Relaxed structures: Al5InP6

In Al5InP6, a fraction x of the P atoms was replaced by As. Every composition used one cell of 12 atoms with 6 of these sites, and the atoms and the lattice relaxed.

Al5InAs3P3 (P1), relaxed in PBEsol (VASP):
12
Lattice="-2.8247 -5.6375 -2.8184 -2.817 2.8142 5.6381 -2.8128 5.6316 -2.8186" pbc="T T T"
As -4.31 -1.355 -4.129
Al -5.613 2.752 -2.849
P -4.138 1.476 -1.484
In -5.629 -0.002 -0.059
Al -2.857 2.779 0.044
Al -5.567 5.627 -0.008
Al -0.068 0.03 0.056
P -4.284 4.156 1.336
P -1.434 1.421 1.424
As -4.159 -1.5 1.475
Al -5.623 2.877 2.812
As -4.222 1.41 4.208

Al5InAs6 (Cm), relaxed in PBEsol (VASP):
{"group": "Cm", "cell": {"a": 7.035, "b": 12.188, "c": 7.036, "beta": 109.46}, "sites": [["Al", "2a", 0.3337, 0, 0.0007], ["Al", "4b", 0.333, 0.166, 0.4995], ["Al", "4b", 0.3337, 0.3307, 0.0003], ["As", "2a", 0.204, 0.5, 0.106], ["As", "2a", 0.2259, 0, 0.6312], ["As", "4b", 0.2018, 0.3242, 0.6298], ["As", "4b", 0.2082, 0.1657, 0.1266], ["In", "2a", 0.333, 0.5, 0.4997]]}
